Computed properties of Co4CuSn5 (P4/mmm)

Co4CuSn5 was built from Co4CuAl5 (P4/mmm) by replacing Al by Sn.

How was it computed?
We optimised the atoms and lattice with plane-wave PBEsol in our DFT code, keeping the symmetry. We then ran the hybrid HSE06 (our DFT code) on the result. For comparison we relaxed it with the machine-learned potential PET-OMat-S.

Computing times, on virtual CPUs of a shared AMD EPYC server
Method | k-points | One run
PBEsol (our DFT code) | 11×11×2 | 93 s on 1 CPU
r2SCAN (VASP) | 11×11×2 | not given
MS-PBEl (VASP) | 11×11×2 | not given
HSE06 (our DFT code) | 10×10×2 | 2.7 min on 12 CPUs
PET-OMat-S | n/a | under 1 s on 1 CPU
PBEsol+DMFT (w2dynamics) | 12×12×2 | not given
One run is the wall time to compute the 10-atom cell from scratch, at fixed geometry with those k-points, plus any analysis of its bands, orbitals and charges, which differs between methods. DMFT's k-points and times are for primitive cells, which can have fewer atoms, and one run covers its bands and all the iterations of its loop.

A machine-learned potential finds that this structure, once disturbed, distorts and gains at least 57 meV per atom. HSE06 tends to make a metal's bands too wide and its moments too large, so a GGA is often nearer to measurement. The density of states is a broadened average over interpolated bands, and can be 20% or more from the value at the Fermi level itself. Bulk Co4CuSn5 was computed with parallel spins. At its relaxed geometry under PBEsol, one antiparallel start ends within 15 meV per magnetic atom, so the true order is left open.

Where are the atoms?
The crystal is tetragonal (P4/mmm). Its primitive cell in extended XYZ format, in Å:
10
Lattice="3.0864 0 0 0 3.0864 0 0 0 16.4515" pbc="T T T"
Sn 1.543 1.543 8.226
Sn 1.543 1.543 1.893
Sn 1.543 1.543 14.558
Sn 1.543 1.543 5.091
Sn 1.543 1.543 11.36
Co 0 0 3.641
Co 0 0 12.811
Co 0 0 6.674
Co 0 0 9.777
Cu 0 0 0

What is known of its stability?
At 0 K, PBEsol finds a vibration that is very soft or unstable. In PBEsol it is unstable against its elements.

What does the calculation predict?
Formation energy (eV/atom): PBEsol gives 0.131, PET-OMat-S gives 0.162
Spin moment per atom (μB): PBEsol gives 0.23, HSE06 gives 0.44
Volume per atom (Å³): PBEsol gives 15.67, PET-OMat-S gives 16.48
Density of states at E_F (states/eV per atom): PBEsol gives 0.78, HSE06 gives 0.29

It has no band gap in PBEsol, and the states at the Fermi level are mainly Co d. It has none in HSE06 either. Dynamical mean-field theory (PBEsol+DMFT in w2dynamics; U = 7.3 eV and J = 0.88 eV on Co d) describes the paramagnet at 600 K. Such results depend on U and J. The paramagnet is a Fermi liquid. It has a mass enhancement of 1.5 and no large unscreened d moment.